Relaxed structures: GeO2

Shear strain was applied to GeO2 between [001] and [110]. The strain is the decrease of the right angle between them, in hundredths of a radian. Only the atoms relaxed in the strained cells.

GeO2 (P42/mnm), relaxed in HSE12s (our DFT code):
{"group": "P4_2/mnm", "cell": {"a": 4.377, "c": 2.845}, "sites": [["Ge", "2a", 0, 0, 0], ["O", "4f", 0.1939, 0.8061, 0.5]]}

GeO2 (P42/mnm), +1.5% shear strain between [001] and [110], relaxed in r2SCAN (our DFT code):
{"group": "C2/m", "cell": {"a": 6.238, "b": 6.237, "c": 2.87, "beta": 90.86}, "sites": [["Ge", "2a", 0, 0, 0], ["Ge", "2d", 0, 0.5, 0.5], ["O", "4h", 0, 0.194, 0.5], ["O", "4i", 0.194, 0.5, 0.0014]]}

GeO2 (P42/mnm), +1.5% shear strain between [001] and [110], relaxed in PBEsol (our DFT code):
{"group": "C2/m", "cell": {"a": 6.262, "b": 6.262, "c": 2.884, "beta": 90.86}, "sites": [["Ge", "2a", 0, 0, 0], ["Ge", "2d", 0, 0.5, 0.5], ["O", "4h", 0, 0.1937, 0.5], ["O", "4i", 0.1937, 0.5, 0.0016]]}

GeO2 (P42/mnm), +1.5% shear strain between [001] and [110], relaxed in SOGGA11 (VASP):
{"group": "C2/m", "cell": {"a": 6.331, "b": 6.331, "c": 2.853, "beta": 90.86}, "sites": [["Ge", "2a", 0, 0, 0], ["Ge", "2d", 0, 0.5, 0.5], ["O", "4h", 0, 0.1933, 0.5], ["O", "4i", 0.1933, 0.5, 0.0015]]}

GeO2 (P42/mnm), +1.5% shear strain between [001] and [110], relaxed in r2SCAN+D3(BJ) (our DFT code):
{"group": "C2/m", "cell": {"a": 6.219, "b": 6.219, "c": 2.867, "beta": 90.86}, "sites": [["Ge", "2a", 0, 0, 0], ["Ge", "2d", 0, 0.5, 0.5], ["O", "4h", 0, 0.1943, 0.5], ["O", "4i", 0.1943, 0.5, 0.0015]]}

GeO2 (P42/mnm), +1.5% shear strain between [001] and [110], relaxed in HSE06 (our DFT code):
{"group": "C2/m", "cell": {"a": 6.235, "b": 6.235, "c": 2.862, "beta": 90.86}, "sites": [["Ge", "2a", 0, 0, 0], ["Ge", "2d", 0, 0.5, 0.5], ["O", "4h", 0, 0.1937, 0.5], ["O", "4i", 0.1937, 0.5, 0.0014]]}

GeO2 (P42/mnm), +1.5% shear strain between [001] and [110], relaxed in HSE12s (our DFT code):
{"group": "C2/m", "cell": {"a": 6.19, "b": 6.189, "c": 2.845, "beta": 90.86}, "sites": [["Ge", "2a", 0, 0, 0], ["Ge", "2d", 0, 0.5, 0.5], ["O", "4h", 0, 0.1939, 0.5], ["O", "4i", 0.194, 0.5, 0.0014]]}

GeO2 (P42/mnm), +1.5% shear strain between [001] and [110], relaxed in vdW-DF-C09 (SIESTA):
{"group": "C2/m", "cell": {"a": 6.301, "b": 6.301, "c": 2.936, "beta": 90.86}, "sites": [["Ge", "2a", 0, 0, 0], ["Ge", "2d", 0, 0.5, 0.5], ["O", "4h", 0, 0.1936, 0.5], ["O", "4i", 0.1937, 0.5, 0.0015]]}

GeO2 (P42/mnm), +3% shear strain between [001] and [110], relaxed in r2SCAN (our DFT code):
{"group": "C2/m", "cell": {"a": 6.238, "b": 6.237, "c": 2.871, "beta": 91.72}, "sites": [["Ge", "2a", 0, 0, 0], ["Ge", "2d", 0, 0.5, 0.5], ["O", "4h", 0, 0.194, 0.5], ["O", "4i", 0.1941, 0.5, 0.0028]]}

GeO2 (P42/mnm), +3% shear strain between [001] and [110], relaxed in PBEsol (our DFT code):
{"group": "C2/m", "cell": {"a": 6.263, "b": 6.262, "c": 2.884, "beta": 91.72}, "sites": [["Ge", "2a", 0, 0, 0], ["Ge", "2d", 0, 0.5, 0.5], ["O", "4h", 0, 0.1937, 0.5], ["O", "4i", 0.1938, 0.5, 0.0031]]}

GeO2 (P42/mnm), +3% shear strain between [001] and [110], relaxed in SOGGA11 (VASP):
{"group": "C2/m", "cell": {"a": 6.331, "b": 6.331, "c": 2.854, "beta": 91.72}, "sites": [["Ge", "2a", 0, 0, 0], ["Ge", "2d", 0, 0.5, 0.5], ["O", "4h", 0, 0.1933, 0.5], ["O", "4i", 0.1934, 0.5, 0.0029]]}

GeO2 (P42/mnm), +3% shear strain between [001] and [110], relaxed in r2SCAN+D3(BJ) (our DFT code):
{"group": "C2/m", "cell": {"a": 6.22, "b": 6.219, "c": 2.867, "beta": 91.72}, "sites": [["Ge", "2a", 0, 0, 0], ["Ge", "2d", 0, 0.5, 0.5], ["O", "4h", 0, 0.1943, 0.5], ["O", "4i", 0.1943, 0.5, 0.003]]}

GeO2 (P42/mnm), +3% shear strain between [001] and [110], relaxed in HSE06 (our DFT code):
{"group": "C2/m", "cell": {"a": 6.235, "b": 6.235, "c": 2.862, "beta": 91.72}, "sites": [["Ge", "2a", 0, 0, 0], ["Ge", "2d", 0, 0.5, 0.5], ["O", "4h", 0, 0.1937, 0.5], ["O", "4i", 0.1937, 0.5, 0.0028]]}

GeO2 (P42/mnm), +3% shear strain between [001] and [110], relaxed in HSE12s (our DFT code):
{"group": "C2/m", "cell": {"a": 6.19, "b": 6.189, "c": 2.845, "beta": 91.72}, "sites": [["Ge", "2a", 0, 0, 0], ["Ge", "2d", 0, 0.5, 0.5], ["O", "4h", 0, 0.194, 0.5], ["O", "4i", 0.194, 0.5, 0.0029]]}

GeO2 (P42/mnm), +3% shear strain between [001] and [110], relaxed in vdW-DF-C09 (SIESTA):
{"group": "C2/m", "cell": {"a": 6.302, "b": 6.301, "c": 2.936, "beta": 91.72}, "sites": [["Ge", "2a", 0, 0, 0], ["Ge", "2d", 0, 0.5, 0.5], ["O", "4h", 0, 0.1937, 0.5], ["O", "4i", 0.1937, 0.5, 0.0032]]}

GeO2 (P42/mnm), +4.5% shear strain between [001] and [110], relaxed in r2SCAN (our DFT code):
{"group": "C2/m", "cell": {"a": 6.239, "b": 6.237, "c": 2.871, "beta": 92.58}, "sites": [["Ge", "2a", 0, 0, 0], ["Ge", "2d", 0, 0.5, 0.5], ["O", "4h", 0, 0.1941, 0.5], ["O", "4i", 0.1942, 0.5, 0.0043]]}

GeO2 (P42/mnm), +4.5% shear strain between [001] and [110], relaxed in PBEsol (our DFT code):
{"group": "C2/m", "cell": {"a": 6.264, "b": 6.262, "c": 2.885, "beta": 92.58}, "sites": [["Ge", "2a", 0, 0, 0], ["Ge", "2d", 0, 0.5, 0.5], ["O", "4h", 0, 0.1937, 0.5], ["O", "4i", 0.1939, 0.5, 0.0047]]}

GeO2 (P42/mnm), +4.5% shear strain between [001] and [110], relaxed in SOGGA11 (VASP):
{"group": "C2/m", "cell": {"a": 6.332, "b": 6.331, "c": 2.854, "beta": 92.58}, "sites": [["Ge", "2a", 0, 0, 0], ["Ge", "2d", 0, 0.5, 0.5], ["O", "4h", 0, 0.1933, 0.5], ["O", "4i", 0.1934, 0.5, 0.0044]]}

GeO2 (P42/mnm), +4.5% shear strain between [001] and [110], relaxed in LDA (Quantum ESPRESSO):
{"group": "C2/m", "cell": {"a": 6.203, "b": 6.202, "c": 2.87, "beta": 92.58}, "sites": [["Ge", "2a", 0, 0, 0], ["Ge", "2d", 0, 0.5, 0.5], ["O", "4h", 0, 0.1943, 0.5], ["O", "4i", 0.1944, 0.5, 0.0049]]}

GeO2 (P42/mnm), +4.5% shear strain between [001] and [110], relaxed in r2SCAN+D3(BJ) (our DFT code):
{"group": "C2/m", "cell": {"a": 6.221, "b": 6.219, "c": 2.867, "beta": 92.58}, "sites": [["Ge", "2a", 0, 0, 0], ["Ge", "2d", 0, 0.5, 0.5], ["O", "4h", 0, 0.1943, 0.5], ["O", "4i", 0.1944, 0.5, 0.0045]]}

GeO2 (P42/mnm), +4.5% shear strain between [001] and [110], relaxed in HSE12s (our DFT code):
{"group": "C2/m", "cell": {"a": 6.191, "b": 6.189, "c": 2.845, "beta": 92.58}, "sites": [["Ge", "2a", 0, 0, 0], ["Ge", "2d", 0, 0.5, 0.5], ["O", "4h", 0, 0.194, 0.5], ["O", "4i", 0.1941, 0.5, 0.0043]]}

GeO2 (P42/mnm), +4.5% shear strain between [001] and [110], relaxed in vdW-DF-C09 (SIESTA):
{"group": "C2/m", "cell": {"a": 6.303, "b": 6.301, "c": 2.937, "beta": 92.58}, "sites": [["Ge", "2a", 0, 0, 0], ["Ge", "2d", 0, 0.5, 0.5], ["O", "4h", 0, 0.1937, 0.5], ["O", "4i", 0.1938, 0.5, 0.0051]]}
